Relaxed structures: Hf2Zr2N3

In Hf2Zr2N3, one Hf atom in 8 (6-fold site) was replaced by Ti, Nb or W. All runs used one cell of 28 atoms, in which the atoms and the lattice relaxed.

Nb substituting for Hf (6-fold site) in Hf2Zr2N3 (R3m), 1 in 8, relaxed in PBE:
{"group": "R3m", "cell": {"a": 6.44, "c": 31.812}, "sites": [["Hf", "3a", 0, 0, 0.7922], ["Hf", "9b", 0.0011, 0.5005, 0.207], ["Hf", "9b", 0.0038, 0.5019, 0.7928], ["N", "3a", 0, 0, 0.0023], ["N", "3a", 0, 0, 0.5011], ["N", "3a", 0, 0, 0.9138], ["N", "9b", 0.001, 0.5005, 0.0021], ["N", "9b", 0.0023, 0.5011, 0.9135], ["N", "9b", 0.0058, 0.5029, 0.5001], ["Nb", "3a", 0, 0, 0.2029], ["Zr", "3a", 0, 0, 0.376], ["Zr", "3a", 0, 0, 0.6259], ["Zr", "9b", 0.1668, 0.3336, 0.7078], ["Zr", "9b", 0.1676, 0.3351, 0.9587]]}

W substituting for Hf (6-fold site) in Hf2Zr2N3 (R3m), 1 in 8, relaxed in PBE:
{"group": "R3m", "cell": {"a": 6.441, "c": 31.701}, "sites": [["Hf", "3a", 0, 0, 0.7921], ["Hf", "9b", 0.0014, 0.5007, 0.2073], ["Hf", "9b", 0.0053, 0.5026, 0.7935], ["N", "3a", 0, 0, 0.0026], ["N", "3a", 0, 0, 0.5014], ["N", "3a", 0, 0, 0.914], ["N", "9b", 0.0007, 0.5003, 0.002], ["N", "9b", 0.0077, 0.5039, 0.5004], ["N", "9b", 0.0101, 0.505, 0.9127], ["W", "3a", 0, 0, 0.2007], ["Zr", "3a", 0, 0, 0.3762], ["Zr", "3a", 0, 0, 0.6259], ["Zr", "9b", 0.0005, 0.5003, 0.3745], ["Zr", "9b", 0.1677, 0.3354, 0.9587]]}
